Relaxed structures: YTaO4

Films of YTaO4 with (100) faces were cut to different thicknesses. Each has the bulk's composition, and bare surfaces. Indices refer to the conventional cell of the ordered crystal (Pmn21). The in-plane lattice was held at the bulk's, and all atoms relaxed.

YTaO4 (Pmn21), relaxed in HSE06:
{"group": "Pmn2_1", "cell": {"a": 3.545, "b": 7.901, "c": 5.461}, "sites": [["O", "2a", 0, 0.0875, 0.8535], ["O", "2a", 0, 0.1047, 0.4073], ["O", "2a", 0, 0.5953, 0.6308], ["O", "2a", 0, 0.6922, 0.1226], ["Ta", "2a", 0, 0.9236, 0.1367], ["Y", "2a", 0, 0.4092, 0.349]]}

YTaO4 (Pmn21), relaxed in PBEsol:
{"group": "Pmn2_1", "cell": {"a": 3.541, "b": 7.748, "c": 5.468}, "sites": [["O", "2a", 0, 0.0902, 0.8551], ["O", "2a", 0, 0.1055, 0.4107], ["O", "2a", 0, 0.6028, 0.6276], ["O", "2a", 0, 0.6857, 0.1224], ["Ta", "2a", 0, 0.9236, 0.1384], ["Y", "2a", 0, 0.4123, 0.3459]]}

YTaO4 (Pmn21), relaxed in r2SCAN:
{"group": "Pmn2_1", "cell": {"a": 3.556, "b": 7.805, "c": 5.476}, "sites": [["O", "2a", 0, 0.09, 0.8567], ["O", "2a", 0, 0.1049, 0.4107], ["O", "2a", 0, 0.6016, 0.6265], ["O", "2a", 0, 0.6881, 0.1218], ["Ta", "2a", 0, 0.9235, 0.1392], ["Y", "2a", 0, 0.4111, 0.345]]}

YTaO4 (Pmn21), relaxed in r2SCAN+rVV10:
{"group": "Pmn2_1", "cell": {"a": 3.545, "b": 7.724, "c": 5.464}, "sites": [["O", "2a", 0, 0.0923, 0.8599], ["O", "2a", 0, 0.1049, 0.4138], ["O", "2a", 0, 0.6068, 0.6225], ["O", "2a", 0, 0.685, 0.1201], ["Ta", "2a", 0, 0.923, 0.1415], ["Y", "2a", 0, 0.412, 0.3422]]}

The (100) surface of YTaO4 (Pmn21), 3.5 Å film, relaxed in HSE06:
12
Lattice="7.9047 0 0 0 5.461 0 0 0 14.7705" pbc="T T F"
O 5.886 0.973 5.915
Y 3.674 1.431 6.314
O 0.768 4.938 6.451
O 0.989 2.07 6.556
O 3.98 3.429 6.602
Ta 7.31 0.812 7.028
Ta 0.595 3.542 7.743
O 3.925 0.699 8.168
O 6.916 4.8 8.215
O 7.137 2.207 8.319
Y 4.231 4.161 8.457
O 2.019 3.704 8.856

The (100) surface of YTaO4 (Pmn21), 3.5 Å film, relaxed in PBEsol:
12
Lattice="7.748 0 0 0 5.4685 0 0 0 14.7705" pbc="T T F"
O 5.733 0.965 5.894
Y 3.499 1.407 6.341
O 0.799 4.986 6.471
O 1.003 2.079 6.559
O 3.882 3.403 6.596
Ta 7.139 0.831 7.035
Ta 0.609 3.565 7.736
O 3.866 0.668 8.175
O 6.745 4.813 8.212
O 6.949 2.252 8.3
Y 4.248 4.142 8.429
O 2.015 3.699 8.876

The (100) surface of YTaO4 (Pmn21), 3.5 Å film, relaxed in r2SCAN:
12
Lattice="7.8036 0 0 0 5.4772 0 0 0 14.7705" pbc="T T F"
O 5.787 0.962 5.898
Y 3.516 1.401 6.336
O 0.804 4.997 6.476
O 1.003 2.093 6.56
O 3.911 3.404 6.593
Ta 7.194 0.836 7.03
Ta 0.61 3.575 7.74
O 3.892 0.666 8.177
O 6.8 4.832 8.211
O 6.999 2.259 8.294
Y 4.287 4.139 8.434
O 2.017 3.7 8.872

The (100) surface of YTaO4 (Pmn21), 3.5 Å film, relaxed in r2SCAN+rVV10:
12
Lattice="7.7239 0 0 0 5.4636 0 0 0 14.7705" pbc="T T F"
O 5.715 0.942 5.879
Y 3.43 1.348 6.348
O 0.843 5.032 6.501
O 0.984 2.117 6.554
O 3.852 3.356 6.592
Ta 7.108 0.863 7.026
Ta 0.616 3.595 7.744
O 3.872 0.624 8.178
O 6.74 4.849 8.217
O 6.881 2.3 8.269
Y 4.294 4.08 8.422
O 2.009 3.674 8.891

The (100) surface of YTaO4 (Pmn21), 5.3 Å film, relaxed in HSE06:
18
Lattice="7.9047 0 0 0 5.461 0 0 0 16.541" pbc="T T F"
O 5.948 0.886 5.667
O 0.909 1.913 6.079
Y 3.168 1.783 6.432
O 4.264 3.428 6.432
Ta 7.399 0.865 6.658
O 0.667 4.724 6.697
O 3.598 0.749 8.27
O 7.213 2.195 8.27
O 2.279 3.038 8.27
Ta 0.597 3.706 8.27
Y 4.605 4.333 8.27
O 6.719 5.202 8.27
O 0.667 4.724 9.844
Ta 7.399 0.865 9.883
Y 3.168 1.783 10.109
O 4.264 3.428 10.109
O 0.909 1.913 10.462
O 5.948 0.886 10.874

The (100) surface of YTaO4 (Pmn21), 5.3 Å film, relaxed in PBEsol:
18
Lattice="7.748 0 0 0 5.4685 0 0 0 16.541" pbc="T T F"
O 5.694 0.954 5.752
O 0.929 1.855 6.08
Y 3.238 1.769 6.381
O 4.209 3.492 6.39
Ta 7.23 0.845 6.662
O 0.597 4.673 6.656
O 3.569 0.812 8.27
O 7.069 2.157 8.27
O 2.296 3.099 8.27
Ta 0.58 3.692 8.27
Y 4.458 4.351 8.27
O 6.569 5.195 8.27
Ta 7.23 0.845 9.879
O 0.597 4.673 9.885
Y 3.238 1.769 10.16
O 4.209 3.492 10.151
O 0.929 1.855 10.461
O 5.694 0.954 10.789

The (100) surface of YTaO4 (Pmn21), 5.3 Å film, relaxed in r2SCAN:
18
Lattice="7.8036 0 0 0 5.4772 0 0 0 16.541" pbc="T T F"
O 5.756 0.943 5.741
O 0.919 1.867 6.067
Y 3.243 1.758 6.37
O 4.226 3.483 6.384
Ta 7.283 0.857 6.657
O 0.619 4.704 6.668
O 3.589 0.794 8.27
O 7.131 2.18 8.27
O 2.296 3.089 8.27
Ta 0.598 3.709 8.27
Y 4.506 4.343 8.27
O 6.619 5.218 8.27
Ta 7.283 0.857 9.884
O 0.619 4.704 9.873
Y 3.243 1.758 10.171
O 4.226 3.483 10.157
O 0.919 1.867 10.474
O 5.756 0.943 10.8

The (100) surface of YTaO4 (Pmn21), 5.3 Å film, relaxed in r2SCAN+rVV10:
18
Lattice="7.7239 0 0 0 5.4636 0 0 0 16.541" pbc="T T F"
O 5.657 0.933 5.753
O 0.902 1.881 6.072
Y 3.239 1.732 6.356
O 4.206 3.466 6.374
Ta 7.196 0.861 6.659
O 0.626 4.707 6.669
O 3.551 0.787 8.27
O 7.038 2.181 8.27
O 2.29 3.087 8.27
Ta 0.595 3.706 8.27
Y 4.449 4.315 8.27
O 6.55 5.205 8.27
Ta 7.196 0.861 9.882
O 0.626 4.707 9.872
Y 3.239 1.732 10.185
O 4.206 3.466 10.167
O 0.902 1.881 10.469
O 5.657 0.933 10.788

The (100) surface of YTaO4 (Pmn21), 7.1 Å film, relaxed in HSE06:
24
Lattice="7.9047 0 0 0 5.461 0 0 0 18.3114" pbc="T T F"
O 5.887 0.891 5.57
O 1.131 2.043 5.933
O 0.897 4.883 5.864
Y 3.768 1.657 6.197
Ta 7.48 0.776 6.432
O 4.431 3.465 6.622
Ta 0.712 3.48 7.175
O 7.276 2.171 7.723
O 7.162 4.84 7.73
O 3.669 0.746 8.081
O 2.081 3.341 8.312
Y 4.926 4.473 8.404
Y 2.979 1.742 9.907
O 5.824 0.61 10
O 4.235 3.477 10.231
O 0.743 2.109 10.582
O 0.629 4.902 10.589
Ta 7.193 0.75 11.137
O 3.474 0.735 11.69
Ta 0.425 3.507 11.879
Y 4.137 4.387 12.115
O 7.008 2.153 12.448
O 6.774 4.773 12.378
O 2.018 3.621 12.741

The (100) surface of YTaO4 (Pmn21), 7.1 Å film, relaxed in PBEsol:
24
Lattice="7.748 0 0 0 5.4685 0 0 0 18.3114" pbc="T T F"
O 5.777 0.88 5.613
O 1.169 2.086 5.982
O 0.988 4.953 5.959
Y 3.634 1.595 6.18
Ta 7.354 0.803 6.516
O 4.312 3.417 6.577
Ta 0.77 3.522 7.233
O 7.154 2.213 7.786
O 7.019 4.846 7.773
O 3.528 0.697 8.064
O 2.137 3.383 8.392
Y 4.76 4.414 8.37
O 5.611 0.649 9.92
Y 2.988 1.68 9.941
O 4.22 3.432 10.248
O 0.729 2.112 10.538
O 0.594 4.948 10.525
Ta 6.978 0.788 11.078
O 3.436 0.683 11.735
Ta 0.394 3.538 11.795
Y 4.114 4.329 12.131
O 6.579 4.82 12.33
O 6.76 2.219 12.352
O 1.971 3.614 12.699

The (100) surface of YTaO4 (Pmn21), 7.1 Å film, relaxed in r2SCAN:
24
Lattice="7.8036 0 0 0 5.4772 0 0 0 18.3114" pbc="T T F"
O 5.84 0.878 5.605
O 1.167 2.101 5.981
O 1 4.97 5.968
Y 3.658 1.586 6.16
Ta 7.41 0.811 6.512
O 4.335 3.417 6.557
Ta 0.774 3.533 7.237
O 7.209 2.221 7.783
O 7.076 4.861 7.767
O 3.563 0.693 8.058
O 2.141 3.386 8.388
Y 4.804 4.407 8.362
O 5.662 0.647 9.924
Y 3 1.668 9.949
O 4.241 3.431 10.254
O 0.728 2.122 10.544
O 0.595 4.959 10.528
Ta 7.029 0.795 11.074
O 3.468 0.678 11.754
Ta 0.393 3.549 11.8
Y 4.146 4.324 12.151
O 6.804 2.232 12.343
O 6.637 4.84 12.33
O 1.964 3.617 12.706

The (100) surface of YTaO4 (Pmn21), 7.1 Å film, relaxed in r2SCAN+rVV10:
24
Lattice="7.7239 0 0 0 5.4636 0 0 0 18.3114" pbc="T T F"
O 5.781 0.867 5.626
O 1.154 2.133 6.002
O 1.047 5.005 6.031
Y 3.584 1.532 6.15
O 4.257 3.376 6.53
Ta 7.337 0.833 6.552
Ta 0.797 3.552 7.278
O 7.135 2.242 7.82
O 7.004 4.856 7.79
O 3.492 0.657 8.051
Y 4.724 4.347 8.345
O 2.161 3.381 8.429
O 5.563 0.65 9.882
Y 3 1.616 9.967
O 4.232 3.389 10.261
O 0.72 2.124 10.521
O 0.589 4.974 10.491
Ta 6.927 0.82 11.034
O 3.467 0.644 11.781
Ta 0.386 3.564 11.759
Y 4.14 4.264 12.162
O 6.677 2.273 12.28
O 6.57 4.864 12.309
O 1.943 3.599 12.686

The (100) surface of YTaO4 (Pmn21), 8.9 Å film, relaxed in HSE06:
30
Lattice="7.9047 0 0 0 5.461 0 0 0 20.0819" pbc="T T F"
O 5.934 1.008 5.761
Y 3.787 1.724 6.097
O 4.329 3.603 6.343
O 0.83 2.268 6.473
O 0.723 4.893 6.562
Ta 7.432 0.913 6.785
O 3.536 0.932 7.956
Ta 0.561 3.572 8.016
O 6.871 5.015 8.197
Y 4.505 4.482 8.262
O 7.129 2.041 8.365
O 2.273 3.513 8.529
O 5.258 0.518 10.041
Ta 7.178 0.452 10.041
O 1.003 1.132 10.041
Y 3.203 1.76 10.041
O 4.585 3.343 10.041
O 0.103 4.051 10.041
O 2.273 3.513 11.553
O 7.129 2.041 11.717
Y 4.505 4.482 11.82
O 6.871 5.015 11.885
O 3.536 0.932 12.126
Ta 0.561 3.572 12.065
Ta 7.432 0.913 13.297
O 0.723 4.893 13.52
O 0.83 2.268 13.609
O 4.329 3.603 13.739
Y 3.787 1.724 13.985
O 5.934 1.008 14.321

The (100) surface of YTaO4 (Pmn21), 8.9 Å film, relaxed in PBEsol:
30
Lattice="7.748 0 0 0 5.4685 0 0 0 20.0819" pbc="T T F"
O 5.768 1.011 5.779
Y 3.588 1.765 6.13
O 4.243 3.613 6.354
O 0.905 2.218 6.468
O 0.686 4.836 6.513
Ta 7.29 0.895 6.77
O 3.422 0.94 7.98
Ta 0.553 3.555 8.009
O 6.749 5.018 8.205
O 6.976 2.039 8.341
Y 4.417 4.515 8.254
O 2.276 3.527 8.528
Ta 7.053 0.443 10.041
O 5.145 0.564 10.041
O 1.005 1.191 10.041
Y 3.182 1.803 10.041
O 4.573 3.384 10.041
O 0.123 4.042 10.041
O 2.276 3.527 11.554
O 6.976 2.039 11.74
Y 4.417 4.515 11.827
O 6.749 5.018 11.877
O 3.422 0.94 12.102
Ta 0.553 3.555 12.073
Ta 7.29 0.895 13.312
O 0.905 2.218 13.614
O 0.686 4.836 13.569
O 4.243 3.613 13.727
Y 3.588 1.765 13.952
O 5.768 1.011 14.303

The (100) surface of YTaO4 (Pmn21), 8.9 Å film, relaxed in r2SCAN:
30
Lattice="7.8036 0 0 0 5.4772 0 0 0 20.0819" pbc="T T F"
O 5.823 1.008 5.772
Y 3.592 1.75 6.109
O 4.248 3.607 6.329
O 0.91 2.23 6.453
O 0.706 4.868 6.516
Ta 7.343 0.91 6.759
O 3.451 0.922 7.97
Ta 0.567 3.574 7.998
Y 4.461 4.503 8.24
O 6.807 5.041 8.195
O 7.03 2.07 8.317
O 2.283 3.521 8.521
Ta 7.101 0.441 10.041
O 5.197 0.556 10.041
O 0.993 1.195 10.041
Y 3.195 1.787 10.041
O 4.592 3.376 10.041
O 0.129 4.06 10.041
O 2.283 3.521 11.561
O 7.03 2.07 11.765
Y 4.461 4.503 11.842
O 6.807 5.041 11.887
O 3.451 0.922 12.112
Ta 0.567 3.574 12.084
Ta 7.343 0.91 13.323
O 0.91 2.23 13.629
O 0.706 4.868 13.566
O 4.248 3.607 13.753
Y 3.592 1.75 13.973
O 5.823 1.008 14.31

The (100) surface of YTaO4 (Pmn21), 8.9 Å film, relaxed in r2SCAN+rVV10:
30
Lattice="7.7239 0 0 0 5.4636 0 0 0 20.0819" pbc="T T F"
O 5.751 0.993 5.771
Y 3.507 1.746 6.118
O 4.205 3.592 6.328
O 0.923 2.222 6.453
O 0.712 4.851 6.515
Ta 7.268 0.907 6.756
O 3.399 0.911 7.977
Ta 0.564 3.566 8.003
Y 4.418 4.486 8.236
O 6.743 5.034 8.198
O 6.943 2.073 8.308
O 2.278 3.509 8.531
Ta 7.028 0.447 10.041
O 5.134 0.557 10.041
O 0.983 1.227 10.041
Y 3.176 1.788 10.041
O 4.591 3.365 10.041
O 0.137 4.057 10.041
O 2.278 3.509 11.551
O 6.943 2.073 11.774
Y 4.418 4.486 11.846
O 6.743 5.034 11.884
O 3.399 0.911 12.105
Ta 0.564 3.566 12.079
Ta 7.268 0.907 13.326
O 0.923 2.222 13.629
O 0.712 4.851 13.567
O 4.205 3.592 13.754
Y 3.507 1.746 13.964
O 5.751 0.993 14.311
